Trigonal PbGeBi2 from first principles

This crystal was modelled from PbSiAs2 (P3m1; itself made from InN by substitution) by replacing As by P, then replacing Si by Ge, then replacing P by Bi.

Method
PBE+D3(BJ): plane-wave DFT (GPAW), gave the structure

Computing times, on virtual CPUs of a shared server
Method | k-points | One run
PBE+D3(BJ) (GPAW) | 9×9×4 | 1.7 min on 2 CPUs
r2SCAN+rVV10 (VASP) | 9×9×4 | not given
HSE06 (VASP) | 5×5×2 | not given
One run is the wall time to compute the 4-atom cell from scratch, at fixed geometry with those k-points, plus any analysis of its bands, orbitals and charges, which differs between methods.

A machine-learned potential finds that this structure, once disturbed, distorts and gains at least 188 meV per atom. The density of states is a broadened average over interpolated bands, and can be 20% or more from the value at the Fermi level itself. The Fermi velocity is from interpolated bands, which at times puts it 10 to 20% too low.

Structure
The crystal is trigonal (P3m1). Its primitive cell in extended XYZ format, in Å:
4
Lattice="4.3461 0 0 -2.1731 3.7638 0 0 0 9.3682" pbc="T T T"
Ge 2.173 1.255 0.283
Bi 0 0 8.414
Bi 2.173 1.255 3.046
Pb 0 0 4.745

Properties
Property | PBE+D3(BJ)
Formation energy (eV/atom) | 0.275
Volume per atom (Å³) | 38.31
Density of states at E_F (states/eV per atom) | 0.37
Mean Fermi velocity (10⁵ m/s) | 4.9

It has no band gap in PBE+D3(BJ), and the states at the Fermi level are mainly Bi p and Pb p.

Stability
In PBE+D3(BJ) it is unstable against its elements.